Computed properties of SrRuIrSi2 (I-4m2)

The starting structure is a calculated one from the Alexandria database (agm005018211).

Our DFT code relaxed the cell in r2SCAN, with our DFT code's soft PAW datasets, plane waves to 500 eV, Gaussian smearing of 0.1 eV. A copy was also relaxed with PBEsol (our DFT code).

Computing times, on virtual CPUs of a shared AMD EPYC server
Method | k-points | One run
r2SCAN (our DFT code) | 9×9×9 | 60 s on 1 CPU
PBEsol (our DFT code) | 9×9×9 | 56 s on 1 CPU
MS-PBEl (VASP) | 9×9×9 | not given
MS2 (VASP) | 9×9×9 | not given
HSE06 (our DFT code) | 7×7×7 | 85 s on 2 CPUs
One run is the wall time to compute the 5-atom cell from scratch, at fixed geometry with those k-points, plus any analysis of its bands, orbitals and charges, which differs between methods.

The plasma energy is the unscreened one, from the bands' slopes on the Fermi surface, which was sampled on a fine grid of its own, and not on the k-mesh. It is not the plasmon's energy, which is shifted by transitions between bands. Among metals that have been measured, Drude fits to optical data mostly come within 10% of such values for simple and noble metals. They are up to about 40% lower for transition metals and their compounds, and lower still for strongly correlated ones. The mean over directions is a root mean square. Spin-orbit coupling can matter with Ir: in tests on metals with 5d elements, it lowered the plasma energy by 5% typically and 17% at most. The resistivity is only the part that phonons cause in a perfect, ordered crystal, by the Boltzmann equation with harmonic phonons and no thermal expansion. In tests, half of 74 compounds measured 1.1 to 2 times r2SCAN's value, or 1.2 to 2.1 times PBEsol's, in part from their defects. A quarter measured more, carbides often several times as much, and a few about a third less than was computed. Spin-orbit coupling is left out, and can matter with Ir: in tests with Ta, W, Re, Ir and Pt, leaving it out put the resistivity 4 to 36% low. The mean over directions is the inverse of the mean conductivity, and is near a polycrystal's value.

{"space_group": "I-4m2 (No. 119)", "abc_angstrom": [4.184, 4.184, 10.325], "angles": [90, 90, 90], "sites": [["Si", "4e", 0, 0, 0.3592], ["Sr", "2a", 0, 0, 0], ["Ru", "2c", 0, 0.5, 0.25], ["Ir", "2d", 0.5, 0, 0.25]]}

Property | r2SCAN | PBEsol
Formation energy (eV/atom) | −0.874 | −0.813
Volume per atom (Å³) | 18.07 | 17.57
Resistivity from phonons at 300 K (mean over directions), in μΩ cm | 21.6 | 18.9
Drude plasma energy (mean over directions), in eV | 3.96 | 4.00

It has no band gap in r2SCAN. It has none in HSE06 either.

At 0 K, r2SCAN finds no imaginary vibration in a supercell of 320 atoms.